Relaxed structures: HgZn4SeTe4

In HgZn4SeTe4 at 4.5 GPa, every Zn atom was replaced by Be, Mg or Cd. Each began in the structure of HgZn4SeTe4, and the atoms and the lattice relaxed at 4.5 GPa within its symmetry.

HgBe4SeTe4 (Cm), at 4.5 GPa, relaxed in HSE06 (VASP):
{"group": "Cm", "cell": {"a": 20.674, "b": 3.914, "c": 5.575, "beta": 105.23}, "sites": [["Be", "2a", 0.1138, 0.5, 0.1072], ["Be", "2a", 0.2054, 0, 0.7316], ["Be", "2a", 0.2869, 0.5, 0.2752], ["Be", "2a", 0.3947, 0, 0.8862], ["Hg", "2a", 0.498, 0.5, 0.4771], ["Se", "2a", 0.2001, 0.5, 0.9413], ["Te", "2a", 0.0039, 0.5, 0.8256], ["Te", "2a", 0.1171, 0, 0.3568], ["Te", "2a", 0.2975, 0, 0.5362], ["Te", "2a", 0.3827, 0.5, 0.1127]]}

HgBe4SeTe4 (Cm), at 4.5 GPa, relaxed in PBEsol (VASP):
{"group": "Cm", "cell": {"a": 20.593, "b": 3.898, "c": 5.549, "beta": 105.19}, "sites": [["Be", "2a", 0.1138, 0.5, 0.1071], ["Be", "2a", 0.2056, 0, 0.7332], ["Be", "2a", 0.2865, 0.5, 0.2753], ["Be", "2a", 0.3948, 0, 0.8854], ["Hg", "2a", 0.4979, 0.5, 0.4764], ["Se", "2a", 0.2, 0.5, 0.9403], ["Te", "2a", 0.0041, 0.5, 0.8267], ["Te", "2a", 0.1174, 0, 0.3574], ["Te", "2a", 0.2975, 0, 0.536], ["Te", "2a", 0.3824, 0.5, 0.1122]]}

HgBe4SeTe4 (Cm), at 4.5 GPa, relaxed in r2SCAN (VASP):
{"group": "Cm", "cell": {"a": 20.771, "b": 3.932, "c": 5.6, "beta": 105.19}, "sites": [["Be", "2a", 0.1137, 0.5, 0.1072], ["Be", "2a", 0.2052, 0, 0.7316], ["Be", "2a", 0.287, 0.5, 0.2753], ["Be", "2a", 0.3949, 0, 0.8861], ["Hg", "2a", 0.4978, 0.5, 0.4765], ["Se", "2a", 0.2001, 0.5, 0.9418], ["Te", "2a", 0.004, 0.5, 0.8249], ["Te", "2a", 0.1169, 0, 0.3573], ["Te", "2a", 0.2975, 0, 0.5366], ["Te", "2a", 0.3829, 0.5, 0.1128]]}

HgMg4SeTe4 (Cm), at 4.5 GPa, relaxed in HSE06 (VASP):
{"group": "Cm", "cell": {"a": 22.767, "b": 4.394, "c": 6.118, "beta": 105.59}, "sites": [["Hg", "2a", 0.4986, 0.5, 0.5112], ["Mg", "2a", 0.1093, 0.5, 0.116], ["Mg", "2a", 0.2006, 0, 0.6652], ["Mg", "2a", 0.2915, 0.5, 0.2967], ["Mg", "2a", 0.3998, 0, 0.9107], ["Se", "2a", 0.2005, 0.5, 0.4562], ["Te", "2a", 0.0043, 0.5, 0.2434], ["Te", "2a", 0.1062, 0, 0.8567], ["Te", "2a", 0.2957, 0, 0.0448], ["Te", "2a", 0.3936, 0.5, 0.6493]]}

HgMg4SeTe4 (Cm), at 4.5 GPa, relaxed in PBEsol (VASP):
{"group": "Cm", "cell": {"a": 22.652, "b": 4.388, "c": 6.084, "beta": 105.5}, "sites": [["Hg", "2a", 0.002, 0, 0.4898], ["Mg", "2a", 0.0996, 0.5, 0.0877], ["Mg", "2a", 0.2086, 0, 0.7046], ["Mg", "2a", 0.2997, 0.5, 0.3364], ["Mg", "2a", 0.3901, 0, 0.8845], ["Se", "2a", 0.2993, 0, 0.5422], ["Te", "2a", 0.1067, 0, 0.3501], ["Te", "2a", 0.2044, 0.5, 0.9563], ["Te", "2a", 0.3944, 0.5, 0.1445], ["Te", "2a", 0.495, 0, 0.754]]}

HgMg4SeTe4 (Cm), at 4.5 GPa, relaxed in r2SCAN (VASP):
{"group": "Cm", "cell": {"a": 22.794, "b": 4.394, "c": 6.122, "beta": 105.54}, "sites": [["Hg", "2a", 0.4984, 0.5, 0.4844], ["Mg", "2a", 0.1094, 0.5, 0.1025], ["Mg", "2a", 0.2006, 0, 0.7369], ["Mg", "2a", 0.2914, 0.5, 0.2864], ["Mg", "2a", 0.3998, 0, 0.8882], ["Se", "2a", 0.2006, 0.5, 0.9454], ["Te", "2a", 0.0045, 0.5, 0.7662], ["Te", "2a", 0.1065, 0, 0.356], ["Te", "2a", 0.2957, 0, 0.5471], ["Te", "2a", 0.3932, 0.5, 0.1369]]}

HgCd4SeTe4 (Cm), at 4.5 GPa, relaxed in HSE06 (VASP):
{"group": "Cm", "cell": {"a": 23.135, "b": 4.458, "c": 6.269, "beta": 105.72}, "sites": [["Cd", "2a", 0.1067, 0.5, 0.1103], ["Cd", "2a", 0.1999, 0, 0.6724], ["Cd", "2a", 0.2936, 0.5, 0.2971], ["Cd", "2a", 0.4015, 0, 0.9114], ["Hg", "2a", 0.4981, 0.5, 0.5079], ["Se", "2a", 0.2002, 0.5, 0.4527], ["Te", "2a", 0.0039, 0.5, 0.255], ["Te", "2a", 0.103, 0, 0.8502], ["Te", "2a", 0.2971, 0, 0.0441], ["Te", "2a", 0.3961, 0.5, 0.6489]]}

HgCd4SeTe4 (Cm), at 4.5 GPa, relaxed in PBEsol (VASP):
{"group": "Cm", "cell": {"a": 22.925, "b": 4.422, "c": 6.215, "beta": 105.72}, "sites": [["Cd", "2a", 0.1074, 0.5, 0.1097], ["Cd", "2a", 0.1999, 0, 0.6726], ["Cd", "2a", 0.2932, 0.5, 0.296], ["Cd", "2a", 0.402, 0, 0.9128], ["Hg", "2a", 0.4973, 0.5, 0.5074], ["Se", "2a", 0.2002, 0.5, 0.454], ["Te", "2a", 0.0046, 0.5, 0.2547], ["Te", "2a", 0.1029, 0, 0.8495], ["Te", "2a", 0.2972, 0, 0.044], ["Te", "2a", 0.3952, 0.5, 0.6494]]}

HgCd4SeTe4 (Cm), at 4.5 GPa, relaxed in r2SCAN (VASP):
{"group": "Cm", "cell": {"a": 23.134, "b": 4.46, "c": 6.269, "beta": 105.7}, "sites": [["Cd", "2a", 0.1072, 0.5, 0.1045], ["Cd", "2a", 0.1999, 0, 0.7282], ["Cd", "2a", 0.2933, 0.5, 0.2904], ["Cd", "2a", 0.4019, 0, 0.8907], ["Hg", "2a", 0.4974, 0.5, 0.4866], ["Se", "2a", 0.2003, 0.5, 0.9474], ["Te", "2a", 0.0045, 0.5, 0.754], ["Te", "2a", 0.1031, 0, 0.3565], ["Te", "2a", 0.2971, 0, 0.5503], ["Te", "2a", 0.3954, 0.5, 0.1414]]}
